Relaxed structures: CsKSeF6

In CsKSeF6, every Se atom was replaced by S or Te. Each began in the structure of CsKSeF6, and the atoms and the lattice relaxed within its symmetry.

CsKSeF6 (P312), relaxed in HSE06 (VASP) (doubtful: two programs disagree under PBEsol):
{"group": "P312", "cell": {"a": 6.355, "c": 5.892}, "sites": [["Cs", "1a", 0, 0, 0], ["F", "6l", 0.4174, 0.0803, 0.6869], ["K", "1d", "1/3", "2/3", 0.5], ["Se", "1f", "2/3", "1/3", 0.5]]}

CsKSeF6 (P312), relaxed in PBEsol+D3(BJ) (GPAW):
{"group": "P312", "cell": {"a": 6.271, "c": 5.635}, "sites": [["Cs", "1a", 0, 0, 0], ["F", "6l", 0.4138, 0.0748, 0.6968], ["K", "1d", "1/3", "2/3", 0.5], ["Se", "1f", "2/3", "1/3", 0.5]]}

CsKSF6 (P312), unstable to distortion according to a learned potential, relaxed in PBEsol (VASP):
{"group": "P312", "cell": {"a": 6.187, "c": 5.774}, "sites": [["Cs", "1a", 0, 0, 0], ["F", "6l", 0.4208, 0.0865, 0.6854], ["K", "1d", "1/3", "2/3", 0.5], ["S", "1f", "2/3", "1/3", 0.5]]}

CsKSF6 (P312), unstable to distortion according to a learned potential, relaxed in r2SCAN (VASP):
{"group": "P312", "cell": {"a": 6.213, "c": 5.777}, "sites": [["Cs", "1a", 0, 0, 0], ["F", "6l", 0.4223, 0.087, 0.6851], ["K", "1d", "1/3", "2/3", 0.5], ["S", "1f", "2/3", "1/3", 0.5]]}

CsKSF6 (P312), unstable to distortion according to a learned potential, relaxed in PBEsol+D3(BJ) (GPAW):
{"group": "P312", "cell": {"a": 6.163, "c": 5.618}, "sites": [["Cs", "1a", 0, 0, 0], ["F", "6l", 0.4208, 0.0851, 0.6901], ["K", "1d", "1/3", "2/3", 0.5], ["S", "1f", "2/3", "1/3", 0.5]]}

CsKTeF6 (P312), unstable to distortion according to a learned potential, relaxed in PBEsol (VASP):
{"group": "P312", "cell": {"a": 6.488, "c": 5.817}, "sites": [["Cs", "1a", 0, 0, 0], ["F", "6l", 0.404, 0.0618, 0.6992], ["K", "1d", "1/3", "2/3", 0.5], ["Te", "1f", "2/3", "1/3", 0.5]]}

CsKTeF6 (P312), unstable to distortion according to a learned potential, relaxed in r2SCAN (VASP):
{"group": "P312", "cell": {"a": 6.525, "c": 5.774}, "sites": [["Cs", "1a", 0, 0, 0], ["F", "6l", 0.4064, 0.0622, 0.6995], ["K", "1d", "1/3", "2/3", 0.5], ["Te", "1f", "2/3", "1/3", 0.5]]}

CsKTeF6 (P312), unstable to distortion according to a learned potential, relaxed in PBEsol+D3(BJ) (GPAW):
{"group": "P312", "cell": {"a": 6.452, "c": 5.612}, "sites": [["Cs", "1a", 0, 0, 0], ["F", "6l", 0.405, 0.0605, 0.7051], ["K", "1d", "1/3", "2/3", 0.5], ["Te", "1f", "2/3", "1/3", 0.5]]}

CsKSF6 (P312), held on the lattice of CsKSeF6, relaxed in HSE06 (VASP):
{"group": "P312", "cell": {"a": 6.355, "c": 5.891}, "sites": [["Cs", "1a", 0, 0, 0], ["F", "6l", 0.4286, 0.093, 0.6787], ["K", "1d", "1/3", "2/3", 0.5], ["S", "1f", "2/3", "1/3", 0.5]]}

CsKSF6 (P312), held on the lattice of CsKSeF6, relaxed in PBEsol (VASP):
{"group": "P312", "cell": {"a": 6.299, "c": 5.813}, "sites": [["Cs", "1a", 0, 0, 0], ["F", "6l", 0.4243, 0.0889, 0.6831], ["K", "1d", "1/3", "2/3", 0.5], ["S", "1f", "2/3", "1/3", 0.5]]}

CsKSF6 (P312), held on the lattice of CsKSeF6, relaxed in r2SCAN (VASP):
{"group": "P312", "cell": {"a": 6.324, "c": 5.809}, "sites": [["Cs", "1a", 0, 0, 0], ["F", "6l", 0.4255, 0.0894, 0.6829], ["K", "1d", "1/3", "2/3", 0.5], ["S", "1f", "2/3", "1/3", 0.5]]}

CsKSF6 (P312), held on the lattice of CsKSeF6, relaxed in PBEsol+D3(BJ) (GPAW):
{"group": "P312", "cell": {"a": 6.271, "c": 5.634}, "sites": [["Cs", "1a", 0, 0, 0], ["F", "6l", 0.4238, 0.0875, 0.6882], ["K", "1d", "1/3", "2/3", 0.5], ["S", "1f", "2/3", "1/3", 0.5]]}
